Monoclinic Cu3AgO4 from first principles

This crystal was modelled from AgO (C2/c) by replacing 75% of the Ag by Cu in an ordered pattern, then rearranging the Cu and Ag atoms into a pattern of space group P2.

Method
Structure relaxed by r2SCAN in our DFT code. Also run on that structure: the hybrid HSE06 (our DFT code). Relaxed separately: PBEsol (our DFT code).

Computing times, on virtual CPUs of a shared AMD EPYC server
Method | k-points | One run
r2SCAN (our DFT code) | 6×6×6 | 4.7 min on 1 CPU
r2SCAN (VASP) | 6×6×6 | not given
PBEsol (our DFT code) | 6×6×6 | 3.1 min on 1 CPU
r2SCAN (our DFT code, second run) | 6×6×6 | 4.1 min on 4 CPUs
HSE06 (our DFT code) | 6×6×6 | 4.6 min on 8 CPUs
One run is the wall time to compute the 16-atom cell from scratch, at fixed geometry with those k-points, plus any analysis of its bands, orbitals and charges, which differs between methods.

HSE06 tends to make a metal's bands too wide and its moments too large, so a GGA is often nearer to measurement. The density of states is a broadened average over interpolated bands, and can be 20% or more from the value at the Fermi level itself. A review of the runs doubts the density of states, as the average over energy may be far from the value at the Fermi level itself, and can even change the other way.

Structure
data_Cu3AgO4
_symmetry_space_group_name_H-M 'P2'
_symmetry_Int_Tables_number 3
_cell_length_a 5.936
_cell_length_b 5.992
_cell_length_c 6.014
_cell_angle_alpha 90
_cell_angle_beta 119.3
_cell_angle_gamma 90
loop_
_atom_site_label
_atom_site_fract_x
_atom_site_fract_y
_atom_site_fract_z
O1 0.2474 0.0023 0.6232
O2 0.2477 0.4712 0.1563
O3 0.2352 0.5002 0.5916
O4 0.268 0.0246 0.1387
Cu1 0 0.754 0.5
Cu2 0 0.2426 0
Cu3 0 0.2483 0.5
Ag1 0 0.7526 0
Cu4 0.5 0.4818 0.5
Cu5 0.5 0.0136 0
Cu6 0.5 0.0144 0.5
Ag2 0.5 0.4962 0

Properties
Property | r2SCAN | HSE06 | PBEsol
Formation energy (eV/atom) | −0.556 | n/a | −0.472
Volume per atom (Å³) | 11.66 | n/a | 11.54
Density of states within 0.4 eV of E_F (states/eV per atom) | 0.52 | 0.36 | 0.54

It has no band gap in r2SCAN, and the states at the Fermi level are mainly O p and Cu d. It has none in HSE06 either.

Stability
At 0 K, the machine-learned potential MACE-MPA-0 finds no imaginary vibration at the zone centre. In r2SCAN another ordering, of space group Fmmm, lies 28 meV/atom lower.